Relaxed structures: ZrMoO4

In ZrMoO4, one Zr atom in 4 was replaced by Ti, V or Hf. All runs used one cell of 24 atoms, in which the atoms and the lattice relaxed.

ZrMoO4 (I41/amd), spin-polarized, relaxed in r2SCAN:
{"group": "I4_1/amd", "origin": 2, "cell": {"a": 5.011, "c": 10.022}, "sites": [["Mo", "4a", 0, 0.25, 0.875], ["O", "16f", 0.2433, 0, 0], ["Zr", "4b", 0, 0.25, 0.375]]}

ZrMoO4 (I41/amd), spin-polarized, relaxed in r2SCAN+rVV10:
{"group": "I4_1/amd", "origin": 2, "cell": {"a": 5.0, "c": 10.001}, "sites": [["Mo", "4a", 0, 0.25, 0.875], ["O", "16f", 0.2433, 0, 0], ["Zr", "4b", 0, 0.25, 0.375]]}

ZrMoO4 (I41/amd), spin-polarized, relaxed in HISS:
{"group": "I4_1/amd", "origin": 2, "cell": {"a": 4.975, "c": 9.947}, "sites": [["Mo", "4b", 0, 0.25, 0.375], ["O", "16f", 0.2428, 0, 0.5], ["Zr", "4a", 0, 0.25, 0.875]]}

Ti substituting for Zr in ZrMoO4 (I41/amd), 1 in 4, spin-polarized, relaxed in r2SCAN:
{"group": "C222", "cell": {"a": 7.038, "b": 9.95, "c": 7.03}, "sites": [["Mo", "2b", 0, 0.5, 0], ["Mo", "2d", 0, 0, 0.5], ["Mo", "4k", 0.25, 0.25, 0.747], ["O", "8l", 0.0033, 0.1257, 0.7453], ["O", "8l", 0.0041, 0.3783, 0.7462], ["O", "8l", 0.2454, 0.3745, 0.9967], ["O", "8l", 0.2474, 0.3782, 0.5038], ["Ti", "2c", 0, 0.5, 0.5], ["Zr", "2a", 0, 0, 0], ["Zr", "4k", 0.25, 0.25, 0.2533]]}

Ti substituting for Zr in ZrMoO4 (I41/amd), 1 in 4, spin-polarized, relaxed in PBEsol:
{"group": "C222", "cell": {"a": 6.999, "b": 9.899, "c": 6.993}, "sites": [["Mo", "2b", 0, 0.5, 0], ["Mo", "2d", 0, 0, 0.5], ["Mo", "4k", 0.25, 0.25, 0.747], ["O", "8l", 0.0037, 0.1256, 0.745], ["O", "8l", 0.0049, 0.3782, 0.747], ["O", "8l", 0.2452, 0.3745, 0.9965], ["O", "8l", 0.2481, 0.3783, 0.5048], ["Ti", "2c", 0, 0.5, 0.5], ["Zr", "2a", 0, 0, 0], ["Zr", "4k", 0.25, 0.25, 0.2538]]}

Ti substituting for Zr in ZrMoO4 (I41/amd), 1 in 4, spin-polarized, relaxed in r2SCAN+rVV10:
{"group": "C222", "cell": {"a": 7.023, "b": 9.929, "c": 7.015}, "sites": [["Mo", "2b", 0, 0.5, 0], ["Mo", "2d", 0, 0, 0.5], ["Mo", "4k", 0.25, 0.25, 0.747], ["O", "8l", 0.0034, 0.1257, 0.7453], ["O", "8l", 0.0041, 0.3783, 0.7462], ["O", "8l", 0.2454, 0.3745, 0.9967], ["O", "8l", 0.2473, 0.3783, 0.5039], ["Ti", "2c", 0, 0.5, 0.5], ["Zr", "2a", 0, 0, 0], ["Zr", "4k", 0.25, 0.25, 0.2533]]}

Ti substituting for Zr in ZrMoO4 (I41/amd), 1 in 4, spin-polarized, relaxed in HISS:
{"group": "C222", "cell": {"a": 6.985, "b": 9.875, "c": 6.978}, "sites": [["Mo", "2b", 0, 0.5, 0], ["Mo", "2d", 0, 0, 0.5], ["Mo", "4k", 0.25, 0.25, 0.7471], ["O", "8l", 0.0036, 0.1257, 0.745], ["O", "8l", 0.0041, 0.3785, 0.7459], ["O", "8l", 0.2451, 0.3745, 0.9963], ["O", "8l", 0.2472, 0.3783, 0.5037], ["Ti", "2c", 0, 0.5, 0.5], ["Zr", "2a", 0, 0, 0], ["Zr", "4k", 0.25, 0.25, 0.2531]]}

Ti substituting for Zr in ZrMoO4 (I41/amd), 1 in 4, spin-polarized, relaxed in HSE06:
{"group": "C222", "cell": {"a": 7.003, "b": 9.902, "c": 6.996}, "sites": [["Mo", "2b", 0, 0.5, 0], ["Mo", "2d", 0, 0, 0.5], ["Mo", "4k", 0.25, 0.25, 0.7471], ["O", "8l", 0.0035, 0.1257, 0.7451], ["O", "8l", 0.0041, 0.3784, 0.7461], ["O", "8l", 0.2452, 0.3745, 0.9964], ["O", "8l", 0.2473, 0.3783, 0.5038], ["Ti", "2c", 0, 0.5, 0.5], ["Zr", "2a", 0, 0, 0], ["Zr", "4k", 0.25, 0.25, 0.2531]]}

V substituting for Zr in ZrMoO4 (I41/amd), 1 in 4, spin-polarized, relaxed in r2SCAN:
{"group": "C222", "cell": {"a": 7.019, "b": 9.927, "c": 7.029}, "sites": [["Mo", "2b", 0, 0.5, 0], ["Mo", "2d", 0, 0, 0.5], ["Mo", "4k", 0.25, 0.25, 0.7448], ["O", "8l", 0.0044, 0.1252, 0.7452], ["O", "8l", 0.0057, 0.3778, 0.749], ["O", "8l", 0.2463, 0.3745, 0.9965], ["O", "8l", 0.2498, 0.3778, 0.5058], ["V", "2c", 0, 0.5, 0.5], ["Zr", "2a", 0, 0, 0], ["Zr", "4k", 0.25, 0.25, 0.2549]]}

V substituting for Zr in ZrMoO4 (I41/amd), 1 in 4, spin-polarized, relaxed in PBEsol:
{"group": "C222", "cell": {"a": 6.981, "b": 9.875, "c": 6.991}, "sites": [["Mo", "2b", 0, 0.5, 0], ["Mo", "2d", 0, 0, 0.5], ["Mo", "4k", 0.25, 0.25, 0.745], ["O", "8l", 0.0046, 0.1253, 0.7449], ["O", "8l", 0.0059, 0.3782, 0.7485], ["O", "8l", 0.2457, 0.3743, 0.9963], ["O", "8l", 0.2492, 0.3784, 0.5062], ["V", "2c", 0, 0.5, 0.5], ["Zr", "2a", 0, 0, 0], ["Zr", "4k", 0.25, 0.25, 0.2554]]}

V substituting for Zr in ZrMoO4 (I41/amd), 1 in 4, spin-polarized, relaxed in r2SCAN+rVV10:
{"group": "C222", "cell": {"a": 7.004, "b": 9.906, "c": 7.013}, "sites": [["Mo", "2b", 0, 0.5, 0], ["Mo", "2d", 0, 0, 0.5], ["Mo", "4k", 0.25, 0.25, 0.7448], ["O", "8l", 0.0044, 0.1252, 0.7452], ["O", "8l", 0.0057, 0.3779, 0.7488], ["O", "8l", 0.2462, 0.3744, 0.9965], ["O", "8l", 0.2496, 0.3779, 0.5058], ["V", "2c", 0, 0.5, 0.5], ["Zr", "2a", 0, 0, 0], ["Zr", "4k", 0.25, 0.25, 0.2549]]}

V substituting for Zr in ZrMoO4 (I41/amd), 1 in 4, spin-polarized, relaxed in HSE06:
{"group": "C222", "cell": {"a": 6.978, "b": 9.886, "c": 7.002}, "sites": [["Mo", "2b", 0, 0.5, 0], ["Mo", "2d", 0, 0, 0.5], ["Mo", "4k", 0.25, 0.25, 0.7446], ["O", "8l", 0.0054, 0.1249, 0.7451], ["O", "8l", 0.0071, 0.3762, 0.7503], ["O", "8l", 0.2469, 0.3742, 0.9957], ["O", "8l", 0.2487, 0.1234, 0.5064], ["V", "2c", 0, 0.5, 0.5], ["Zr", "2a", 0, 0, 0], ["Zr", "4k", 0.25, 0.25, 0.255]]}

Hf substituting for Zr in ZrMoO4 (I41/amd), 1 in 4, spin-polarized, relaxed in r2SCAN:
{"group": "C222", "cell": {"a": 7.081, "b": 10.015, "c": 7.081}, "sites": [["Hf", "2c", 0, 0.5, 0.5], ["Mo", "2b", 0, 0.5, 0], ["Mo", "2d", 0, 0, 0.5], ["Mo", "4k", 0.25, 0.25, 0.7496], ["O", "8l", 0.0033, 0.1251, 0.7465], ["O", "8l", 0.0034, 0.3755, 0.7523], ["O", "8l", 0.2465, 0.3749, 0.9966], ["O", "8l", 0.2477, 0.1245, 0.5033], ["Zr", "2a", 0, 0, 0], ["Zr", "4k", 0.25, 0.25, 0.2502]]}

Hf substituting for Zr in ZrMoO4 (I41/amd), 1 in 4, spin-polarized, relaxed in PBEsol:
{"group": "C222", "cell": {"a": 7.044, "b": 9.966, "c": 7.044}, "sites": [["Hf", "2c", 0, 0.5, 0.5], ["Mo", "2b", 0, 0.5, 0], ["Mo", "2d", 0, 0, 0.5], ["Mo", "4k", 0.25, 0.25, 0.7498], ["O", "8l", 0.0037, 0.1251, 0.7462], ["O", "8l", 0.0037, 0.3754, 0.7528], ["O", "8l", 0.2462, 0.3749, 0.9963], ["O", "8l", 0.2471, 0.1246, 0.5037], ["Zr", "2a", 0, 0, 0], ["Zr", "4k", 0.25, 0.25, 0.2501]]}

Hf substituting for Zr in ZrMoO4 (I41/amd), 1 in 4, spin-polarized, relaxed in r2SCAN+rVV10:
{"group": "C222", "cell": {"a": 7.065, "b": 9.994, "c": 7.065}, "sites": [["Hf", "2c", 0, 0.5, 0.5], ["Mo", "2b", 0, 0.5, 0], ["Mo", "2d", 0, 0, 0.5], ["Mo", "4k", 0.25, 0.25, 0.7496], ["O", "8l", 0.0034, 0.1251, 0.7464], ["O", "8l", 0.0034, 0.3755, 0.7523], ["O", "8l", 0.2465, 0.3749, 0.9966], ["O", "8l", 0.2477, 0.1245, 0.5033], ["Zr", "2a", 0, 0, 0], ["Zr", "4k", 0.25, 0.25, 0.2502]]}

Hf substituting for Zr in ZrMoO4 (I41/amd), 1 in 4, spin-polarized, relaxed in HISS:
{"group": "C222", "cell": {"a": 7.033, "b": 9.944, "c": 7.033}, "sites": [["Hf", "2c", 0, 0.5, 0.5], ["Mo", "2b", 0, 0.5, 0], ["Mo", "2d", 0, 0, 0.5], ["Mo", "4k", 0.25, 0.25, 0.7498], ["O", "8l", 0.0036, 0.125, 0.7463], ["O", "8l", 0.0037, 0.3753, 0.7531], ["O", "8l", 0.2463, 0.3749, 0.9964], ["O", "8l", 0.2469, 0.1248, 0.5036], ["Zr", "2a", 0, 0, 0], ["Zr", "4k", 0.25, 0.25, 0.2501]]}

Hf substituting for Zr in ZrMoO4 (I41/amd), 1 in 4, spin-polarized, relaxed in HSE06:
{"group": "C222", "cell": {"a": 7.05, "b": 9.969, "c": 7.05}, "sites": [["Hf", "2c", 0, 0.5, 0.5], ["Mo", "2b", 0, 0.5, 0], ["Mo", "2d", 0, 0, 0.5], ["Mo", "4k", 0.25, 0.25, 0.7498], ["O", "8l", 0.0035, 0.125, 0.7463], ["O", "8l", 0.0036, 0.3753, 0.753], ["O", "8l", 0.2464, 0.375, 0.9964], ["O", "8l", 0.247, 0.1247, 0.5036], ["Zr", "2a", 0, 0, 0], ["Zr", "4k", 0.25, 0.25, 0.25]]}
